Relaxed structures: Ta2Nb4AsP5

The amount of Zr in Ta2Nb4AsP5 was varied, by putting it in place of one Nb atom (site 4 of 4) in cells of 24 and 12 atoms. In each cell the atoms and the lattice relaxed.

Zr substituting for Nb (site 4 of 4) in Ta2Nb4AsP5 (Imm2), 12.5% Zr, spin-polarized, relaxed in r2SCAN (VASP):
24
Lattice="0 3.3608 3.3667 0 -3.3608 3.3667 17.3626 -1.6804 1.6834" pbc="T T T"
P 4.869 -1.68 1.725
Nb 11.503 -1.68 1.683
P 1.895 0 1.683
Nb 8.668 0 1.683
P 10.575 -3.361 3.367
Nb 17.36 -3.361 3.371
Ta 5.829 -3.347 3.367
Nb 2.9 -1.68 3.367
P 7.73 -1.68 3.367
Ta 14.543 -1.68 3.367
Ta 5.829 -0.013 3.367
P 10.575 0 3.367
Zr 2.914 1.68 3.367
P 7.714 1.68 3.367
P 4.869 -1.68 5.008
P 16.424 1.678 5.05
As 13.505 -3.361 5.05
Nb 11.503 -1.681 5.05
P 16.424 -1.678 5.05
P 1.895 0 5.05
Nb 8.667 0 5.05
As 13.505 0 5.05
Nb 17.36 -3.361 6.73
Ta 14.543 -1.68 6.733

Zr substituting for Nb (site 4 of 4) in Ta2Nb4AsP5 (Imm2), 12.5% Zr, spin-polarized, relaxed in PBEsol (VASP):
24
Lattice="0 3.343 3.3452 0 -3.3431 3.3452 17.1618 -1.6715 1.6726" pbc="T T T"
P 4.813 -1.671 1.712
Nb 11.363 -1.671 1.672
P 1.879 0 1.673
Nb 8.564 0 1.673
Ta 5.76 -3.335 3.345
P 10.453 -3.343 3.345
Nb 17.16 -3.343 3.349
Nb 2.863 -1.672 3.345
P 7.645 -1.672 3.345
Ta 14.372 -1.672 3.345
Ta 5.76 -0.008 3.345
P 10.453 0 3.345
Zr 2.877 1.672 3.345
P 7.634 1.672 3.345
As 13.344 -3.343 5.018
P 4.813 -1.672 4.979
Nb 11.363 -1.672 5.018
P 16.243 -1.669 5.018
P 1.879 0 5.018
Nb 8.564 0 5.018
As 13.344 0 5.018
P 16.243 1.669 5.018
Nb 17.16 -3.343 6.687
Ta 14.372 -1.672 6.69

Zr substituting for Nb (site 4 of 4) in Ta2Nb4AsP5 (Imm2), 25% Zr, relaxed in r2SCAN (VASP):
12
Lattice="0 0 -3.3762 0 3.3639 0 17.542 -1.682 1.6881" pbc="T T T"
P 1.822 0 -1.688
Nb 8.792 0 -1.688
As 13.63 0 -1.688
P 4.981 1.682 -1.688
Nb 11.628 1.682 -1.688
P 16.545 1.682 -1.688
Ta 5.964 0 0
P 10.7 0 0
Nb 17.481 0 0
Zr 2.938 1.682 0
P 7.846 1.682 0
Ta 14.67 1.682 0

Zr substituting for Nb (site 4 of 4) in Ta2Nb4AsP5 (Imm2), 25% Zr, relaxed in PBEsol (VASP):
12
Lattice="0 0 -3.3531 0 3.3514 0 17.3078 -1.6757 1.6766" pbc="T T T"
P 1.802 0 -1.677
Nb 8.673 0 -1.677
As 13.445 0 -1.677
P 4.914 1.676 -1.677
Nb 11.464 1.676 -1.677
P 16.336 1.676 -1.677
Ta 5.881 0 0
P 10.558 0 0
Nb 17.25 0 0
Zr 2.892 1.676 0
P 7.748 1.676 0
Ta 14.469 1.676 0
